Relaxed structures: CdAl2S4

In CdAl2S4, one S atom in 16 was replaced by P, Cl or Se. All runs used one cell of 28 atoms, in which the atoms and the lattice relaxed.

P substituting for S in CdAl2S4 (I41/amd), 1 in 16, relaxed in PBEsol (VASP):
28
Lattice="-3.635 3.635 5.1407 -3.5926 3.5997 -5.0857 -7.3144 -7.3209 0.0046" pbc="T T T"
Cd -10.882 -3.705 -5.075
P -7.231 -1.624 -3.965
Al -9.108 -0.046 -3.757
Al -5.438 -0.038 -3.818
S -3.625 1.573 -3.676
Cd -7.31 -3.659 -2.582
S -9.281 -0.097 -1.353
S -5.217 -0.021 -1.387
S -2.015 -0.031 -1.403
Al -3.629 -1.847 -1.26
Al -10.868 1.714 -1.267
Al -3.616 1.787 -1.252
Al -10.92 -1.911 -1.23
S -9.318 -3.726 -1.111
S -5.268 -3.686 -1.118
S -5.222 3.608 -1.103
Cd -7.231 -0.015 0.038
S -3.685 -2.02 1.142
S -10.943 -2.101 1.187
S -3.62 2.016 1.155
Al -9.137 -3.708 1.302
Al -5.435 3.606 1.32
S -7.319 -5.287 1.446
S -7.319 -2.07 1.429
S -7.235 1.997 1.467
Cd -3.646 -0.001 2.564
S -8.916 -3.69 3.704
S -5.68 -0.025 3.964

Cl substituting for S in CdAl2S4 (I41/amd), 1 in 16, relaxed in PBEsol (VASP):
28
Lattice="-3.6828 3.6828 5.2083 -3.6743 3.5391 -5.1006 -7.3149 -7.1796 -0.0957" pbc="T T T"
S -7.316 1.496 -3.963
Cl -7.328 -1.802 -3.907
Al -5.372 0.064 -3.844
S -3.616 1.641 -3.717
Cd -7.369 3.498 -2.476
Cd -7.313 -4.037 -2.316
S -9.398 0.031 -1.458
S -5.267 -0.02 -1.444
S -2.049 0.001 -1.449
Al -11.043 -1.769 -1.349
Al -3.621 -1.8 -1.287
Al -3.677 1.809 -1.254
S -9.412 -3.545 -1.182
S -5.213 -3.624 -1.124
S -5.318 3.592 -1.092
S -9.395 3.575 -1.022
Cd -7.31 -7.055 -0.181
Cd -7.332 0.183 -0.106
S -10.998 -1.96 1.06
Al -9.201 -3.556 1.217
Al -5.586 -3.464 1.248
S -3.694 1.989 1.189
S -7.363 -1.874 1.327
Al -5.504 3.635 1.329
S -7.339 -5.111 1.353
S -7.348 2.061 1.499
S -8.952 -3.499 3.633
Al -7.326 -1.725 3.708

Se substituting for S in CdAl2S4 (I41/amd), 1 in 16, relaxed in PBEsol (VASP):
28
Lattice="-3.6399 3.6399 5.1476 -3.64 3.6345 -5.1439 -7.2731 -7.2675 -0.0039" pbc="T T T"
Se -7.268 -1.673 -3.956
Al -5.417 0.038 -3.857
S -3.617 1.627 -3.708
Cd -7.279 3.633 -2.569
Cd -7.273 -3.764 -2.482
S -9.315 0.013 -1.448
S -5.236 0.016 -1.43
S -2.02 0.011 -1.436
Al -10.928 -1.804 -1.304
Al -3.623 -1.802 -1.287
Al -3.642 1.821 -1.275
S -9.325 -3.634 -1.131
S -5.226 -3.63 -1.129
S -5.253 3.641 -1.141
Cd -7.269 -7.258 -0.008
Cd -7.282 0.032 -0.024
S -10.919 -2.04 1.124
S -3.631 -2.014 1.133
S -3.648 2.015 1.143
Al -9.115 -3.645 1.28
Al -5.483 -3.6 1.285
Al -5.452 3.631 1.285
S -7.291 -5.231 1.421
S -7.295 -2.004 1.406
S -7.261 2.041 1.434
S -8.896 -3.626 3.69
Al -7.273 -1.81 3.816
S -5.661 0.016 4.004
